Relaxed structures: Sr2RuO2S2

In Sr2RuO2S2, every Ru atom was replaced by Ta, Os, Ir or Pt. Each began in the structure of Sr2RuO2S2, and the atoms and the lattice relaxed within its symmetry.

Sr2RuO2S2 (Imm2), unstable to distortion according to a learned potential, relaxed in vdW-DF-C09 (SIESTA):
{"group": "Imm2", "cell": {"a": 3.842, "b": 4.564, "c": 14.37}, "sites": [["O", "2a", 0, 0, 0.8375], ["O", "2b", 0, 0.5, 0.4743], ["Ru", "2a", 0, 0, 0.977], ["S", "2a", 0, 0, 0.1617], ["S", "2b", 0, 0.5, 0.0172], ["Sr", "2a", 0, 0, 0.3621], ["Sr", "2a", 0, 0, 0.6701]]}

Sr2TaO2S2 (Imm2), unstable to distortion according to a learned potential, relaxed in vdW-DF-C09 (SIESTA):
{"group": "Imm2", "cell": {"a": 4.017, "b": 4.722, "c": 14.244}, "sites": [["O", "2a", 0, 0, 0.8408], ["O", "2b", 0, 0.5, 0.4745], ["S", "2a", 0, 0, 0.1673], ["S", "2b", 0, 0.5, 0.0086], ["Sr", "2a", 0, 0, 0.3645], ["Sr", "2a", 0, 0, 0.6668], ["Ta", "2a", 0, 0, 0.9775]]}

Sr2OsO2S2 (Imm2), unstable to distortion according to a learned potential, relaxed in vdW-DF-C09 (SIESTA):
{"group": "Imm2", "cell": {"a": 3.839, "b": 4.607, "c": 14.311}, "sites": [["O", "2a", 0, 0, 0.837], ["O", "2b", 0, 0.5, 0.476], ["Os", "2a", 0, 0, 0.9787], ["S", "2a", 0, 0, 0.1602], ["S", "2b", 0, 0.5, 0.0172], ["Sr", "2a", 0, 0, 0.3612], ["Sr", "2a", 0, 0, 0.6698]]}

Sr2IrO2S2 (Imm2), spin-polarized, unstable to distortion according to a learned potential, relaxed in PBE (VASP):
{"group": "Imm2", "cell": {"a": 3.989, "b": 4.603, "c": 14.311}, "sites": [["Ir", "2a", 0, 0, 0.9799], ["O", "2a", 0, 0, 0.8376], ["O", "2b", 0, 0.5, 0.4655], ["S", "2a", 0, 0, 0.159], ["S", "2b", 0, 0.5, 0.0201], ["Sr", "2a", 0, 0, 0.3662], ["Sr", "2a", 0, 0, 0.6716]]}

Sr2IrO2S2 (Imm2), spin-polarized, unstable to distortion according to a learned potential, relaxed in vdW-DF-C09 (SIESTA):
{"group": "Imm2", "cell": {"a": 3.917, "b": 4.581, "c": 14.175}, "sites": [["Ir", "2a", 0, 0, 0.9803], ["O", "2a", 0, 0, 0.8372], ["O", "2b", 0, 0.5, 0.4686], ["S", "2a", 0, 0, 0.1594], ["S", "2b", 0, 0.5, 0.0195], ["Sr", "2a", 0, 0, 0.3648], ["Sr", "2a", 0, 0, 0.6703]]}

Sr2PtO2S2 (Imm2), unstable to distortion according to a learned potential, relaxed in PBE (VASP):
{"group": "Imm2", "cell": {"a": 4.126, "b": 4.6, "c": 14.159}, "sites": [["O", "2a", 0, 0, 0.8386], ["O", "2b", 0, 0.5, 0.4536], ["Pt", "2a", 0, 0, 0.9831], ["S", "2a", 0, 0, 0.1589], ["S", "2b", 0, 0.5, 0.0226], ["Sr", "2a", 0, 0, 0.3703], ["Sr", "2a", 0, 0, 0.673]]}

Sr2PtO2S2 (Imm2), unstable to distortion according to a learned potential, relaxed in vdW-DF-C09 (SIESTA):
{"group": "Imm2", "cell": {"a": 4.062, "b": 4.561, "c": 14.056}, "sites": [["O", "2a", 0, 0, 0.8384], ["O", "2b", 0, 0.5, 0.4538], ["Pt", "2a", 0, 0, 0.9833], ["S", "2a", 0, 0, 0.16], ["S", "2b", 0, 0.5, 0.0232], ["Sr", "2a", 0, 0, 0.3693], ["Sr", "2a", 0, 0, 0.672]]}
